Relaxed structures: Cd2HgSSe2

In Cd2HgSSe2, every Hg atom was replaced by Be, Mg, Zn or Pb. Each began in the structure of Cd2HgSSe2, and the atoms and the lattice relaxed within its symmetry.

Cd2HgSSe2 (I-4m2), relaxed in PBE (our DFT code):
{"group": "I-4m2", "cell": {"a": 4.337, "c": 18.344}, "sites": [["Cd", "4e", 0, 0, 0.3272], ["Hg", "2a", 0, 0, 0], ["S", "2c", 0, 0.5, 0.25], ["Se", "4f", 0, 0.5, 0.5875]]}

Cd2HgSSe2 (I-4m2), relaxed in revPBE+D3(BJ) (CP2K):
{"group": "I-4m2", "cell": {"a": 4.278, "c": 18.019}, "sites": [["Cd", "4e", 0, 0, 0.327], ["Hg", "2a", 0, 0, 0], ["S", "2c", 0, 0.5, 0.25], ["Se", "4f", 0, 0.5, 0.5879]]}

Cd2BeSSe2 (I-4m2), relaxed in r2SCAN (our DFT code):
{"group": "I-4m2", "cell": {"a": 3.977, "c": 17.788}, "sites": [["Be", "2a", 0, 0, 0], ["Cd", "4e", 0, 0, 0.3378], ["S", "2c", 0, 0.5, 0.25], ["Se", "4f", 0, 0.5, 0.5657]]}

Cd2MgSSe2 (I-4m2), relaxed in r2SCAN (our DFT code):
{"group": "I-4m2", "cell": {"a": 4.239, "c": 17.892}, "sites": [["Cd", "4e", 0, 0, 0.3301], ["Mg", "2a", 0, 0, 0], ["S", "2c", 0, 0.5, 0.25], ["Se", "4f", 0, 0.5, 0.5813]]}

Cd2ZnSSe2 (I-4m2), relaxed in PBE (our DFT code):
{"group": "I-4m2", "cell": {"a": 4.195, "c": 17.966}, "sites": [["Cd", "4e", 0, 0, 0.3327], ["S", "2c", 0, 0.5, 0.25], ["Se", "4f", 0, 0.5, 0.576], ["Zn", "2a", 0, 0, 0]]}

Cd2PbSSe2 (I-4m2), unstable to distortion according to a learned potential, relaxed in r2SCAN (our DFT code):
{"group": "I-4m2", "cell": {"a": 4.384, "c": 19.27}, "sites": [["Cd", "4e", 0, 0, 0.3199], ["Pb", "2a", 0, 0, 0], ["S", "2c", 0, 0.5, 0.25], ["Se", "4f", 0, 0.5, 0.6017]]}

Cd2PbSSe2 (I-4m2), unstable to distortion according to a learned potential, relaxed in revPBE+D3(BJ) (CP2K):
{"group": "I-4m2", "cell": {"a": 4.388, "c": 19.224}, "sites": [["Cd", "4e", 0, 0, 0.3187], ["Pb", "2a", 0, 0, 0], ["S", "2c", 0, 0.5, 0.25], ["Se", "4f", 0, 0.5, 0.6037]]}

Cd2PbSSe2 (I-4m2), held on the lattice of Cd2HgSSe2, relaxed in PBE (our DFT code):
{"group": "I-4m2", "cell": {"a": 4.337, "c": 18.344}, "sites": [["Cd", "4e", 0, 0, 0.3193], ["Pb", "2a", 0, 0, 0], ["S", "2c", 0, 0.5, 0.25], ["Se", "4f", 0, 0.5, 0.6023]]}

Cd2PbSSe2 (I-4m2), held on the lattice of Cd2HgSSe2, relaxed in r2SCAN (our DFT code):
{"group": "I-4m2", "cell": {"a": 4.294, "c": 18.14}, "sites": [["Cd", "4e", 0, 0, 0.3189], ["Pb", "2a", 0, 0, 0], ["S", "2c", 0, 0.5, 0.25], ["Se", "4f", 0, 0.5, 0.6027]]}
